Relaxed structures: RhCo3

In RhCo3, every Rh atom was replaced by Ir or Pt. Each began in the structure of RhCo3, and the atoms and the lattice relaxed within its symmetry.

RhCo3 (Imm2), spin-polarized, relaxed in LDA:
{"group": "Imm2", "cell": {"a": 2.53, "b": 8.024, "c": 4.328}, "sites": [["Co", "2a", 0, 0, 0.0013], ["Co", "4d", 0, 0.2542, 0.3379], ["Rh", "2b", 0, 0.5, 0.9956]]}

RhCo3 (Imm2), spin-polarized, relaxed in r2SCAN:
{"group": "Imm2", "cell": {"a": 2.601, "b": 8.198, "c": 4.376}, "sites": [["Co", "2a", 0, 0, 0.9948], ["Co", "4d", 0, 0.2572, 0.3446], ["Rh", "2b", 0, 0.5, 0.9887]]}

IrCo3 (Imm2), spin-polarized, relaxed in LDA:
{"group": "Imm2", "cell": {"a": 2.552, "b": 8.006, "c": 4.327}, "sites": [["Co", "2a", 0, 0, 0.0018], ["Co", "4d", 0, 0.2522, 0.3364], ["Ir", "2b", 0, 0.5, 0.9981]]}

PtCo3 (Imm2), spin-polarized, relaxed in LDA:
{"group": "Imm2", "cell": {"a": 2.574, "b": 8.128, "c": 4.362}, "sites": [["Co", "2a", 0, 0, 0.9992], ["Co", "4d", 0, 0.2553, 0.3396], ["Pt", "2b", 0, 0.5, 0.9943]]}

PtCo3 (Imm2), spin-polarized, relaxed in r2SCAN:
{"group": "Imm2", "cell": {"a": 2.628, "b": 8.275, "c": 4.437}, "sites": [["Co", "2a", 0, 0, 0.9979], ["Co", "4d", 0, 0.2553, 0.3407], ["Pt", "2b", 0, 0.5, 0.9935]]}
